Tetragonal CaEuTi2O6 from first principles

This crystal was derived from EuTiO3 (I4/mcm) by replacing 50% of the Eu by Ba in an ordered pattern, then replacing Ba by Ca.

LDA: plane-wave DFT (our DFT code), gave the structure
AM05+U: plane-wave DFT (VASP; U = 3 eV on Ti d, U = 6 eV on Eu f), at the LDA geometry
MACE-MPA-0: machine-learned potential, relaxed for itself

Computing times, on virtual CPUs of a shared Intel Xeon (Granite Rapids) server
Method | k-points | One run
LDA (our DFT code) | 8×8×8 | 2.1 min on 1 CPU
AM05+U (VASP) | 8×8×8 | not given
HSE06 (our DFT code) | 5×5×5 | 97 s on 8 CPUs
MACE-MPA-0 | n/a | under 1 s on 1 CPU
One run is the wall time to compute the 10-atom cell from scratch, at fixed geometry with those k-points, plus any analysis of its bands, orbitals and charges, which differs between methods.

A machine-learned potential finds that this structure, once disturbed, distorts and gains at least 10 meV per atom. LDA: Without U the 4f levels lie too near the Fermi level. AM05+U: An open 4f shell can settle in one of several states. Bulk CaEuTi2O6 was computed with parallel spins. At its relaxed geometry under LDA, the lower of two antiparallel starts ends within 15 meV per magnetic atom, so the true order is left open.

Band gap (eV): LDA gives 0.00, AM05+U gives 0.40
Formation energy (eV/atom): LDA gives −3.558, MACE-MPA-0 gives −3.286
Spin moment per atom (μB): LDA gives 0.68, AM05+U gives 0.70
Volume per atom (Å³): LDA gives 10.96, MACE-MPA-0 gives 11.88

It has no band gap in LDA. r2SCAN in our DFT code has no result, as it didn't converge within the allowed steps.

At 0 K, MACE-MPA-0 finds it unstable, with imaginary vibration at the zone centre (down to 97i cm⁻¹).

The crystal is tetragonal (I-42m). Its primitive cell in extended XYZ format, in Å:
10
Lattice="-2.6605 -2.6605 3.8708 2.6605 2.6605 3.8708 -2.6605 2.6605 -3.8708" pbc="T T T"
O 0 0 5.806
O 0 0 1.935
O -1.02 3.68 -0.039
O -1.641 -1.02 3.832
O -1.02 1.641 3.91
O -1.641 1.02 0.039
Ti 0 0 0
Ti 0 0 3.871
Ca -2.66 0 1.935
Eu 0 2.66 1.935